Crystal record: Al2BiBr (Cm)

This crystal was modelled from Ga2SbBr (Cm; itself made from GaTe by substitution) by replacing Ga by Al, then replacing Sb by Bi.

How was it computed?
The geometry is from PBE+D3(BJ) (our DFT code, 420 eV cutoff) under symmetry constraints. Single-point runs followed with the hybrid HSE06@PBE (GPAW) and r2SCAN+D3(BJ)-ATM (our DFT code).

Computing times, on virtual CPUs of a shared Intel Xeon (Granite Rapids) server
Method | k-points | One run
PBE+D3(BJ) (our DFT code) | 8×8×3 | 4.8 min on 1 CPU
r2SCAN+D3(BJ)-ATM (our DFT code) | 8×8×3 | 4.9 min on 1 CPU
HSE06@PBE (GPAW) | 4×4×2 | not given
One run is the wall time to compute the 12-atom cell from scratch, at fixed geometry with those k-points, plus any analysis of its bands, orbitals and charges, which differs between methods.

A machine-learned potential finds that this structure, once disturbed, distorts and gains at least 63 meV per atom. The HSE06@PBE k-mesh misses a band edge, which was reached by a step of 0.25 eV along the PBE+D3(BJ) bands. Spin-orbit coupling is left out of the properties listed below, though the crystal holds Bi. The formation energy's elemental references include the Br2 molecule. In r2SCAN+D3(BJ)-ATM, the valence edge lies off the points of symmetry and was only roughly located, which at times puts the hole mass 10% or more off.

Where are the atoms?
data_Al2BiBr
_symmetry_space_group_name_H-M 'Cm'
_symmetry_Int_Tables_number 8
_cell_length_a 16.073
_cell_length_b 4.323
_cell_length_c 10.161
_cell_angle_alpha 90
_cell_angle_beta 106.64
_cell_angle_gamma 90
loop_
_atom_site_label
_atom_site_fract_x
_atom_site_fract_y
_atom_site_fract_z
Al1 0.1222 0 0.417
Al2 0.7143 0 0.5108
Al3 0.295 0 0.4292
Al4 0.7488 0 0.7765
Al5 0.6069 0 0.0397
Al6 0.457 0 0.8637
Br1 0.2007 0 0.0811
Br2 0.8471 0 0.3202
Br3 0.4365 0 0.6116
Bi1 0.8987 0 0.9805
Bi2 0.134 0 0.7013
Bi3 0.5388 0 0.2685

What does the calculation predict?
Property | Method and value
Band gap (eV) | PBE+D3(BJ) gives 0.29, HSE06@PBE gives 0.51, r2SCAN+D3(BJ)-ATM gives 0.40
Formation energy (eV/atom) | PBE+D3(BJ) gives −0.118
Volume per atom (Å³) | PBE+D3(BJ) gives 28.19
Harmonic-mean hole mass (m_e) | r2SCAN+D3(BJ)-ATM gives 0.35